Crystal record: Sr2Pd2Mn2Si3Ge (C2)

This crystal was derived from SrPdMnGe2 (I-4m2) by replacing 75% of the Ge by Si in an ordered pattern.

How was it computed?
The geometry is from PBEsol (our DFT code, 420 eV cutoff) under symmetry constraints. Values from the hybrid HSE06 (our DFT code) and the machine-learned potential PET-OMat-S follow a separate relaxation.

Computing times, on virtual CPUs of a shared AMD EPYC server
Method | k-points | One run
PBEsol (our DFT code) | 5×6×6 | 2.4 min on 1 CPU
r2SCAN (our DFT code) | 5×6×6 | 2.6 min on 1 CPU
HISS (our DFT code) | 5×6×6 | 1.9 min on 12 CPUs
HSE06 (our DFT code) | 5×6×6 | 1.9 min on 12 CPUs
PET-OMat-S | n/a | under 1 s on 1 CPU
PBEsol+DMFT (w2dynamics) | 6×6×6 | not given
One run is the wall time to compute the 10-atom cell from scratch, at fixed geometry with those k-points, plus any analysis of its bands, orbitals and charges, which differs between methods. DMFT's k-points and times are for primitive cells, which can have fewer atoms, and one run covers its bands and all the iterations of its loop.

The formation energy's elemental references include antiferromagnetic fcc Mn. HSE06 tends to make a metal's bands too wide and its moments too large, so a GGA is often nearer to measurement. Bulk Sr2Pd2Mn2Si3Ge was computed with parallel spins. At its relaxed geometry under PBEsol, the lower of two antiparallel starts ends about 45 meV per magnetic atom higher, and no other order was tried.

Where are the atoms?
{"space_group": "C2 (No. 5)", "abc_angstrom": [5.937, 10.275, 5.904], "angles": [90, 90.24, 90], "sites": [["Mn", "4c", 0.2506, 0.2489, 0.2534], ["Si", "2a", 0, 0.6318, 0], ["Si", "2b", 0, 0.1245, 0.5], ["Si", "2b", 0, 0.8739, 0.5], ["Ge", "2a", 0, 0.3767, 0], ["Sr", "2a", 0, 0.9999, 0], ["Sr", "2b", 0, 0.4996, 0.5], ["Pd", "4c", 0.2534, 0.2479, 0.7438]]}

What does the calculation predict?
Property | Method and value
Formation energy (eV/atom) | PBEsol gives −0.547, PET-OMat-S gives −0.536
Spin moment per atom (μB) | PBEsol gives 0.56, HSE06 gives 0.80
Volume per atom (Å³) | PBEsol gives 18.01, PET-OMat-S gives 18.07
Bulk modulus (GPa) | PBEsol gives 83, PET-OMat-S gives 85

It has no band gap in PBEsol. It has none in HISS or HSE06 either. OFR2 in the program VASP has no result, as it failed a test of convergence. Dynamical mean-field theory (PBEsol+DMFT in w2dynamics; U = 6 eV and J = 0.76 eV on Mn d; U = 5.1 eV and J = 0.7 eV on Pd d) describes the paramagnet at 600 K. Such results depend on U and J. The paramagnet is a bad metal, in which d electrons of Mn scatter too strongly to form quasiparticles, so it has no mass enhancement. It has unscreened d moments of up to 2.6 μB.

What is known of its stability?
At 0 K, PBEsol finds no imaginary vibration at the zone centre.